Crystal record: HfTiRu2O8 (P2/m)

HfTiRu2O8 was derived from WTiRu2O8 (P2/m; itself made from RuO2 by substitution) by replacing W by Hf.

Method
Structure relaxed by PBEsol in the program VASP. Relaxed separately: the machine-learned potential PET-MAD-S 1.6.

Computing times, on virtual CPUs of a shared server
Method | k-points | One run
PBEsol (VASP) | 7×12×4 | 2.2 min on 8 CPUs
LAK (VASP) | 7×12×4 | 4.5 min on 12 CPUs
PET-MAD-S 1.6 | n/a | under 1 s on 1 CPU
One run is the wall time to compute the 12-atom cell from scratch, at fixed geometry with those k-points, plus any analysis of its bands, orbitals and charges, which differs between methods.

The density of states is a broadened average over interpolated bands, and can be 20% or more from the value at the Fermi level itself.

Structure
The crystal is monoclinic (P2/m). Its primitive cell in POSCAR format:
HfTiRu2O8
1.0
-0.0163 0 -4.6079
0 -3.0902 0
-9.2142 0 0.0462
O Ti Ru Hf
8 1 2 1
Direct
0.7985 0.5 0.6038
0.1911 0.5 0.9063
0.318 0 0.6633
0.6894 0 0.8498
0.8089 0.5 0.0937
0.2015 0.5 0.3962
0.3106 0 0.1502
0.682 0 0.3367
0 0 0
0.4979 0.5 0.7596
0.5021 0.5 0.2404
0 0 0.5

Properties
Property | PBEsol | PET-MAD-S 1.6
Formation energy (eV/atom) | −2.145 | n/a
Volume per atom (Å³) | 10.93 | 11.05
Bulk modulus (GPa) | n/a | 218
Density of states within 0.4 eV of E_F (states/eV per atom) | 0.64 | n/a

It has no band gap in PBEsol, and the states at the Fermi level are mainly Ru d and O p.

Stability
At 0 K, PET-MAD-S 1.6 finds it unstable, with imaginary vibration at the zone centre (down to 142i cm⁻¹).